PdGaCl6 (P-1)

This crystal was derived from PdGaF6 (P-1) by replacing F by Cl.

How was it computed?
VASP relaxed the cell in r2SCAN, with PBE PAW potentials (Cl, Ga_d, Pd), a 520 eV cutoff, Gaussian smearing of 0.1 eV. A copy was also relaxed with PBEsol (VASP) and the machine-learned potential PET-MAD-S 1.6.

Computing times, on virtual CPUs of a shared Intel Xeon server
Method | k-points | One run
r2SCAN (VASP) | 8×9×7 | not given
r2SCAN (GPAW) | 8×9×7 | 17 min on 8 CPUs
PBEsol (VASP) | 8×9×7 | not given
MS-PBEl (VASP) | 8×9×7 | not given
PET-MAD-S 1.6 | n/a | under 1 s on 1 CPU
PBEsol+DMFT (w2dynamics) | 6×8×6 | not given
One run is the wall time to compute the 8-atom cell from scratch, at fixed geometry with those k-points, plus any analysis of its bands, orbitals and charges, which differs between methods. DMFT's k-points and times are for primitive cells, which can have fewer atoms, and one run covers its bands and all the iterations of its loop.

The density of states is a broadened average over interpolated bands, and can be 20% or more from the value at the Fermi level itself. The k-mesh alone can make changes of about 3% in the density of states, so its trend here is hardly resolved.

Where are the atoms?
The crystal is triclinic (P-1). Its primitive cell in fractional coordinates:
a, b, c = 5.964, 5.992, 6.42 Å; α, β, γ = 62.19°, 89.6°, 62.09°
Cl 0.0908 0.1553 0.2462
Cl 0.9092 0.8447 0.7538
Cl 0.2426 0.1681 0.7481
Cl 0.7574 0.8319 0.2519
Cl 0.422 0.4694 0.2652
Cl 0.578 0.5306 0.7348
Ga 0.5 0 0.5
Pd 0 0 0

What does the calculation predict?
Property | Method and value
Formation energy (eV/atom) | r2SCAN gives −0.785, PBEsol gives −0.677, PET-MAD-S 1.6 gives −0.817
Volume per atom (Å³) | r2SCAN gives 21.59, PBEsol gives 20.97, PET-MAD-S 1.6 gives 21.36
Bulk modulus (GPa) | PET-MAD-S 1.6 gives 36
Density of states at E_F (states/eV per atom) | r2SCAN gives 0.63, PBEsol gives 0.62

It has no band gap in r2SCAN, and the states at the Fermi level are mainly Pd d and Cl p. The hybrid HSE06 in the program VASP has no result, as it failed a test of convergence. Dynamical mean-field theory (PBEsol+DMFT in w2dynamics; U = 5.2 eV and J = 0.7 eV on Pd d; a static U of 4 eV on Cl p) describes the paramagnet at 600 K. Such results depend on U and J, and a gap is typically 0.6 eV off. The paramagnet is an insulator, whose states are 35% Pd d just below the gap and 43% just above. It has a gap of about 0.5 eV and no large unscreened d moment.

What is known of its stability?
At 0 K, PET-MAD-S 1.6 finds no imaginary vibration in a supercell of 64 atoms.